Computed properties of Cu8SbAs3 (Amm2)

The starting structure is that of Cu2As (P4/nmm), with 1/4 of the As replaced by Sb in one ordered arrangement.

Method
r2SCAN: meta-GGA DFT (VASP), gave the structure
PBE: plane-wave DFT (VASP), relaxed for itself
PET-OMAD-S: machine-learned potential, relaxed for itself

Computing times, on virtual CPUs of a shared server
Method | k-points | One run
r2SCAN (VASP) | 9×5×5 | not given
r2SCAN (GPAW) | 9×5×5 | 3 min on 8 CPUs
PBE (VASP) | 9×5×5 | not given
PET-OMAD-S | n/a | under 1 s on 1 CPU
One run is the wall time to compute the 12-atom cell from scratch, at fixed geometry with those k-points, plus any analysis of its bands, orbitals and charges, which differs between methods.

The density of states is a broadened average over interpolated bands, and can be 20% or more from the value at the Fermi level itself. The k-mesh alone can make changes of about 3% in the density of states, so its trend here is hardly resolved.

Structure
data_Cu8SbAs3
_symmetry_space_group_name_H-M 'Amm2'
_symmetry_Int_Tables_number 38
_cell_length_a 3.822
_cell_length_b 7.696
_cell_length_c 11.872
_cell_angle_alpha 90
_cell_angle_beta 90
_cell_angle_gamma 90
loop_
_atom_site_label
_atom_site_fract_x
_atom_site_fract_y
_atom_site_fract_z
Cu1 0.5 0 0.2567
Cu2 0 0.251 0.2525
Cu3 0.5 0.261 0.1015
Cu4 0 0 0.8882
Cu5 0.5 0 0.7502
Cu6 0 0 0.4014
As1 0.5 0.2497 0.3935
As2 0 0 0.6086
Sb1 0 0 0.0999

Properties
Formation energy (eV/atom): r2SCAN gives 0.017, PBE gives 0.025, PET-OMAD-S gives 0.022
Volume per atom (Å³): r2SCAN gives 14.55, PBE gives 15.04, PET-OMAD-S gives 14.26
Bulk modulus (GPa): PET-OMAD-S gives 113
Density of states within 0.4 eV of E_F (states/eV per atom): r2SCAN gives 0.30, PBE gives 0.33

It has no band gap in r2SCAN, and the states at the Fermi level are mainly Cu d and As p.

Stability
At 0 K, PET-OMAD-S finds no imaginary vibration in a supercell of 24 atoms.